Computed properties of ZrNbSi2 (R-3m)

ZrNbSi2 was modelled from ZrTaSi2 (R-3m; itself made from TaC by substitution) by replacing Ta by Nb.

Method
The DFT code relaxed the cell in PBEsol, with the DFT code's soft PAW datasets, plane waves to 420 eV, Gaussian smearing of 0.1 eV. A copy was also relaxed with the machine-learned potential SevenNet-0.

Computing times, on virtual CPUs of a shared Intel Xeon (Granite Rapids) server
Method | k-points | One run
PBEsol | 10×10×10 | 29 s on 1 CPU
r2SCAN | 10×10×10 | 16 s on 1 CPU
SevenNet-0 | n/a | under 1 s on 1 CPU
One run is the wall time to compute the 4-atom cell from scratch, at fixed geometry with those k-points, plus any analysis of its bands, orbitals and charges, which differs between methods.

The plasma energy is the unscreened one, from the bands' slopes on the Fermi surface, which was sampled on a fine grid of its own, and not on the k-mesh. It is not the plasmon's energy, which is shifted by transitions between bands. Among metals that have been measured, Drude fits to optical data mostly come within 10% of such values for simple and noble metals. They are up to about 40% lower for transition metals and their compounds, and lower still for strongly correlated ones. The mean over directions is a root mean square. The resistivity is only the part that phonons cause in a perfect, ordered crystal, by the Boltzmann equation with harmonic phonons and no thermal expansion. In tests, half of 39 compounds measured 1.2 to 2 times PBEsol's, in part from their defects. A third measured more, carbides often several times as much, and a few somewhat less. The mean over directions is the inverse of the mean conductivity, and is near a polycrystal's value.

Structure
Trigonal, R-3m (No. 166, hexagonal axes), with a = 3.669 Å, c = 18.240 Å
Si 6c (0, 0, 0.2543)
Zr 3b (0, 0, 1/2)
Nb 3a (0, 0, 0)

Properties
Property | PBEsol | SevenNet-0
Formation energy (eV/atom) | −0.516 | −0.546
Volume per atom (Å³) | 17.72 | 18.04
Resistivity from phonons at 300 K (mean over directions), in μΩ cm | 53.0 | n/a
Drude plasma energy (mean over directions), in eV | 3.61 | n/a

It has no band gap in PBEsol, and the states at the Fermi level are mainly Nb d and Zr d.

Stability
At 0 K, PBEsol finds no imaginary vibration in a supercell of 108 atoms, though SevenNet-0 finds it unstable, with imaginary vibration in a supercell of 32 atoms (down to 109i cm⁻¹).